Relaxed structures: LiCo2GaO4

Hydrostatic pressure was applied to LiCo2GaO4. The atoms and the lattice relaxed at each pressure.

LiCo2GaO4 (C2/m), at 4 GPa, relaxed in PBEsol:
{"group": "C2/m", "cell": {"a": 10.849, "b": 2.798, "c": 5.043, "beta": 108.45}, "sites": [["Co", "4i", 0.2474, 0, 0.2522], ["Ga", "2a", 0, 0, 0], ["Li", "2d", 0, 0.5, 0.5], ["O", "4i", 0.1531, 0.5, 0.3672], ["O", "4i", 0.1538, 0, 0.8324]]}

LiCo2GaO4 (C2/m), at 8 GPa, relaxed in PBEsol:
{"group": "C2/m", "cell": {"a": 10.724, "b": 2.776, "c": 5.027, "beta": 109.98}, "sites": [["Co", "4i", 0.2483, 0, 0.252], ["Ga", "2a", 0, 0, 0], ["Li", "2d", 0, 0.5, 0.5], ["O", "4i", 0.1493, 0, 0.8239], ["O", "4i", 0.1502, 0.5, 0.3599]]}

LiCo2GaO4 (C2/m), at 16 GPa, relaxed in PBEsol:
{"group": "C2/m", "cell": {"a": 10.65, "b": 2.816, "c": 4.791, "beta": 116.67}, "sites": [["Co", "4i", 0.2402, 0.5, 0.7512], ["Ga", "2a", 0, 0, 0], ["Li", "2d", 0, 0.5, 0.5], ["O", "4i", 0.127, 0.5, 0.2942], ["O", "4i", 0.1284, 0, 0.7976]]}
